Tetragonal SnGeTe from first principles

SnGeTe was modelled from HfGeTe (P4/nmm) by replacing Hf by Sn.

Method
PBEsol: plane-wave DFT (our DFT code), gave the structure
HSE06: hybrid DFT (our DFT code), relaxed for itself
MACE-MPA-0: machine-learned potential, relaxed for itself
MS-PBEl: meta-GGA DFT (VASP), relaxed for itself

Computing times, on virtual CPUs of a shared AMD EPYC server
Method | k-points | One run
PBEsol (our DFT code) | 10×10×4 | 40 s on 1 CPU
MS-PBEl (VASP) | 10×10×4 | not given
HSE06 (our DFT code) | 10×10×4 | 40 s on 8 CPUs
MACE-MPA-0 | n/a | under 1 s on 1 CPU
One run is the wall time to compute the 6-atom cell from scratch, at fixed geometry with those k-points, plus any analysis of its bands, orbitals and charges, which differs between methods.

The cell's proportions changed by 25% as it relaxed. A machine-learned potential finds that this structure, once disturbed, distorts and gains at least 57 meV per atom. PBEsol: This metal's phonons change too much with the k-mesh or smearing to give. HSE06 tends to make a metal's bands too wide and its moments too large, so a GGA is often nearer to measurement. MS-PBEl is a meta-GGA “made simple”, meant for molecules on metals. The density of states is a broadened average over interpolated bands, and can be 20% or more from the value at the Fermi level itself.

Structure
Tetragonal, P4/nmm (No. 129, origin choice 1), with a = 3.825 Å, c = 10.457 Å
Ge 2a (0, 0, 0)
Te 2c (0, 1/2, 0.3697)
Sn 2c (1/2, 0, 0.2369)

Stability
At 0 K, MACE-MPA-0 finds a vibration that is very soft or unstable. In PBEsol it is unstable against its elements.

Properties
Method | Formation energy (eV/atom) | Volume per atom (Å³) | Bulk modulus (GPa) | Density of states at E_F (states/eV per atom)
PBEsol | 0.021 | 25.49 | 45 | 0.41
HSE06 | 0.126 | 26.65 | 33 | 0.31
MACE-MPA-0 | 0.046 | 28.56 | 25 | n/a
MS-PBEl | 0.052 | 26.32 | n/a | 0.40

It has no band gap in PBEsol, and the states at the Fermi level are mainly Te p and Ge p. It has none in HSE06 either. GAM in the program VASP has no result, as it relaxes the parent to another structure. r2SCAN in our DFT code has no result, as it relaxes the parent to another structure.